Relaxed structures: CrGa2O4

In CrGa2O4, every Cr atom was replaced by Mn, Fe or Ni. Each began in the structure of CrGa2O4, and the atoms and the lattice relaxed within its symmetry.

CrGa2O4 (P-3m1), spin-polarized, relaxed in rVV10:
{"group": "P-3m1", "cell": {"a": 3.212, "c": 9.417}, "sites": [["Cr", "1a", 0, 0, 0], ["Ga", "2d", "1/3", "2/3", 0.3109], ["O", "2d", "1/3", "2/3", 0.1051], ["O", "2d", "1/3", "2/3", 0.6345]]}

MnGa2O4 (P-3m1), spin-polarized, not the ground state, relaxed in r2SCAN+rVV10:
{"group": "P-3m1", "cell": {"a": 3.162, "c": 9.115}, "sites": [["Ga", "2d", "1/3", "2/3", 0.3212], ["Mn", "1a", 0, 0, 0], ["O", "2d", "1/3", "2/3", 0.1237], ["O", "2d", "1/3", "2/3", 0.6175]]}

FeGa2O4 (P-3m1), spin-polarized, relaxed in r2SCAN+rVV10:
{"group": "P-3m1", "cell": {"a": 3.143, "c": 9.099}, "sites": [["Fe", "1a", 0, 0, 0], ["Ga", "2d", "1/3", "2/3", 0.3158], ["O", "2d", "1/3", "2/3", 0.1166], ["O", "2d", "1/3", "2/3", 0.623]]}

NiGa2O4 (P-3m1), spin-polarized, relaxed in r2SCAN+rVV10:
{"group": "P-3m1", "cell": {"a": 3.09, "c": 9.169}, "sites": [["Ga", "2d", "1/3", "2/3", 0.3081], ["Ni", "1a", 0, 0, 0], ["O", "2d", "1/3", "2/3", 0.1137], ["O", "2d", "1/3", "2/3", 0.6242]]}
